Computed properties of ZrSi6C3Ge4 (Imm2)

ZrSi6C3Ge4 was derived from SnSi6C3Ge4 (Imm2; itself made from SiGe by substitution) by replacing Sn by Zr.

We optimised the atoms and lattice with plane-wave r2SCAN in VASP, keeping the symmetry. For comparison we relaxed it with PBEsol (VASP) and the machine-learned potential PET-OMAD-S.

Computing times, on virtual CPUs of a shared Intel Xeon server
Method | k-points | One run
r2SCAN (VASP) | 9×9×9 | 4 min on 16 CPUs
PBEsol (VASP) | 9×9×9 | 3.4 min on 8 CPUs
PET-OMAD-S | n/a | under 1 s on 1 CPU
One run is the wall time to compute the 14-atom cell from scratch, at fixed geometry with those k-points, plus any analysis of its bands, orbitals and charges, which differs between methods.

The formation energy's elemental references include diamond-cubic C. The density of states is a broadened average over interpolated bands, and can be 20% or more from the value at the Fermi level itself.

data_ZrSi6C3Ge4
_symmetry_space_group_name_H-M 'Imm2'
_symmetry_Int_Tables_number 44
_cell_length_a 3.395
_cell_length_b 3.614
_cell_length_c 37.979
_cell_angle_alpha 90
_cell_angle_beta 90
_cell_angle_gamma 90
loop_
_atom_site_label
_atom_site_fract_x
_atom_site_fract_y
_atom_site_fract_z
C1 0 0.5 0.0226
C2 0.5 0 0.2607
C3 0 0.5 0.4723
Si1 0 0 0.9979
Si2 0 0 0.55
Si3 0 0 0.1307
Si4 0 0 0.2831
Si5 0 0 0.8675
Si6 0 0 0.4466
Ge1 0.5 0 0.0889
Ge2 0 0.5 0.1692
Ge3 0 0.5 0.3254
Ge4 0.5 0 0.4051
Zr1 0 0 0.7299

Method | Formation energy (eV/atom) | Volume per atom (Å³) | Density of states within 0.4 eV of E_F (states/eV per atom)
r2SCAN | 0.195 | 16.64 | 0.24
PBEsol | 0.201 | 16.40 | 0.30
PET-OMAD-S | 0.171 | 16.39 | n/a

It has no band gap in r2SCAN. The tight-binding model GFN1-xTB has no result, as it failed a test of convergence.

At 0 K, PET-OMAD-S finds it unstable against strain. In r2SCAN it is unstable against its elements.